Relaxed structures: RuCuAl4

The amount of Zn in RuCuAl4 was varied, by putting it in place of one Cu atom in cells of 42 and 24 atoms. In each cell the atoms and the lattice relaxed.

RuCuAl4 (R-3m), relaxed in PBE (VASP):
{"group": "R-3m", "cell": {"a": 4.118, "c": 20.435}, "sites": [["Al", "6c", 0, 0, 0.1263], ["Al", "6c", 0, 0, 0.3754], ["Cu", "3a", 0, 0, 0], ["Ru", "3b", 0, 0, 0.5]]}

Zn substituting for Cu in RuCuAl4 (R-3m), 14.3% Zn, relaxed in PBE (VASP):
{"group": "R-3", "cell": {"a": 10.922, "c": 20.474}, "sites": [["Al", "6c", 0, 0, 0.125], ["Al", "6c", 0, 0, 0.3692], ["Al", "18f", 0.047, 0.2369, 0.0407], ["Al", "18f", 0.0481, 0.2382, 0.7911], ["Al", "18f", 0.0486, 0.2384, 0.2936], ["Al", "18f", 0.0488, 0.2442, 0.5427], ["Cu", "18f", 0.0473, 0.2374, 0.167], ["Ru", "3a", 0, 0, 0], ["Ru", "18f", 0.0489, 0.2398, 0.6667], ["Zn", "3b", 0, 0, 0.5]]}

Zn substituting for Cu in RuCuAl4 (R-3m), 25% Zn, relaxed in PBE (VASP):
{"group": "R-3m", "cell": {"a": 8.269, "c": 20.512}, "sites": [["Al", "6c", 0, 0, 0.1297], ["Al", "6c", 0, 0, 0.3758], ["Al", "18h", 0.0013, 0.5007, 0.1267], ["Al", "18h", 0.0086, 0.5043, 0.3763], ["Cu", "9e", 0, 0.5, 0], ["Ru", "3b", 0, 0, 0.5], ["Ru", "9d", 0, 0.5, 0.5], ["Zn", "3a", 0, 0, 0]]}

Zn substituting for Cu in RuCuAl4 (R-3m), 25% Zn, relaxed in r2SCAN (VASP):
{"group": "R-3m", "cell": {"a": 8.2, "c": 20.372}, "sites": [["Al", "6c", 0, 0, 0.1246], ["Al", "6c", 0, 0, 0.3709], ["Al", "18h", 0.0012, 0.5006, 0.626], ["Al", "18h", 0.0081, 0.5041, 0.8758], ["Cu", "9d", 0, 0.5, 0.5], ["Ru", "3a", 0, 0, 0], ["Ru", "9e", 0, 0.5, 0], ["Zn", "3b", 0, 0, 0.5]]}
